Magnetic moments of Sm12Mn6Hg (Im-3)

The starting structure is that of La12Co6Pb (Immm), with La replaced by Sm, Co replaced by Mn, and Pb replaced by Hg.

Method
VASP relaxed the atoms and the lattice in PBE, with PBE PAW potentials (Mn_pv, Sm_3, Hg), a 520 eV cutoff, Gaussian smearing of 0.1 eV and 4×4×4 k-points along the computed cell's own vectors. The spins are collinear and spin–orbit coupling is left out, so no moment has an orbital part. An atom's moment is the part within a sphere round it, so the atoms' moments needn't add up to the cell's. In a test, such moments on V to Ni lay typically 0.2 to 0.4 μB from measured ordered moments. In a test, a search of spin orders like the one below ended with antiparallel spins for three in four known antiferromagnets, and with parallel ones for seven in eight ferromagnets.

Computing times, on virtual CPUs of a shared server
Method | k-points | Work | Runs | Total CPU time
PBE (VASP) | 4×4×4 | 1 cell of 19 atoms, relaxed | 5 | 4.3 h
A total includes any relaxation, mostly from another method's geometry, and further runs for band edges, spin states, other properties or references, whose cells and meshes can differ.

The 4f electrons of Sm are frozen in the core, as in Sm³⁺, so no computed moment includes theirs. By Hund's rules the free ion has 0.71 μB, from spin and orbit together, and a crystal's field can lower that. The PBE formation energy is against the pure elements, each relaxed by the same method, and has no fitted corrections. In a test on known compounds, such values lay typically 0.05 eV per atom from measured enthalpies, and over 0.18 in one case of ten.

Structure
The crystal is cubic (Im-3). Its 19-atom cell in POSCAR format:
Sm12Mn6Hg
1.0
-4.9556 4.9556 4.9556
4.9556 -4.9556 4.9556
4.9556 4.9556 -4.9556
Mn Sm Hg
6 12 1
Direct
0 0.8953 0.8953
0 0.1047 0.1047
0.6047 0 0.6047
0.3953 0 0.3953
0.8953 0.3953 0.5
0.1047 0.6047 0.5
0.4033 0.205 0.1984
0.5967 0.795 0.8016
0.0066 0.205 0.8016
0.9934 0.795 0.1984
0.3016 0.0066 0.705
0.6984 0.9934 0.295
0.6984 0.4033 0.705
0.3016 0.5967 0.295
0.795 0.3016 0.0967
0.205 0.6984 0.9033
0.205 0.3016 0.5066
0.795 0.6984 0.4934
0.5 0.5 0

Spin moments in μB, without the 4f electrons of Sm, in the same order of atoms:
PBE: 1.42 1.42 1.42 1.42 1.42 1.42 −0.06 −0.06 −0.06 −0.06 −0.06 −0.06 −0.06 −0.06 −0.06 −0.06 −0.06 −0.06 −0.04

Results
Property | Method and value
Net spin moment of the 19-atom cell, without the 4f electrons of Sm | PBE gives 7.68 μB
Formation energy | PBE gives 0.105 eV/atom
Volume | PBE gives 25.62 Å³ per atom

In PBE the state given has parallel spins, and no gap or one of under 0.1 eV. Its spins started with sizes of 4 μB on Mn. The crystal was first relaxed from a start with parallel spins, and two other patterns of signs were then tried at that geometry. The first state is the one given. The nearest other had antiparallel spins that don't cancel, with a net moment of 2.96 μB for this cell, and lay 16 meV per atom of Mn above it. An order that wasn't tried may lie lower. The relaxation kept the symmetry of the atoms and their starting spins. Any distortions of under 0.02 Å were then averaged out. The crystal started in the space group Immm and ended in Im-3.

As the formation energy is positive, the crystal is unstable against its elements in this method.